Relaxed structures: LiInSe2

In LiInSe2, a fraction x of the In atoms was replaced by Ga. Every composition used one cell of 16 atoms with 4 of these sites, and the atoms and the lattice relaxed.

LiInSe2 (R3m), relaxed in PBE (GPAW):
{"group": "R3m", "cell": {"a": 4.23, "c": 20.932}, "sites": [["In", "3a", 0, 0, 0.0111], ["Li", "3a", 0, 0, 0.488], ["Se", "3a", 0, 0, 0.1304], ["Se", "3a", 0, 0, 0.6206]]}

Li2InGaSe4 (Pm), relaxed in PBE (GPAW):
{"group": "Pm", "cell": {"a": 7.165, "b": 4.14, "c": 7.309, "beta": 108.99}, "sites": [["Ga", "1a", 0.9931, 0, 0.9752], ["In", "1b", 0.4853, 0.5, 0.9573], ["Li", "1a", 0.5153, 0, 0.5309], ["Li", "1b", 0.0074, 0.5, 0.5366], ["Se", "1a", 0.3669, 0, 0.1334], ["Se", "1a", 0.88, 0, 0.639], ["Se", "1b", 0.3652, 0.5, 0.5968], ["Se", "1b", 0.8869, 0.5, 0.1309]]}
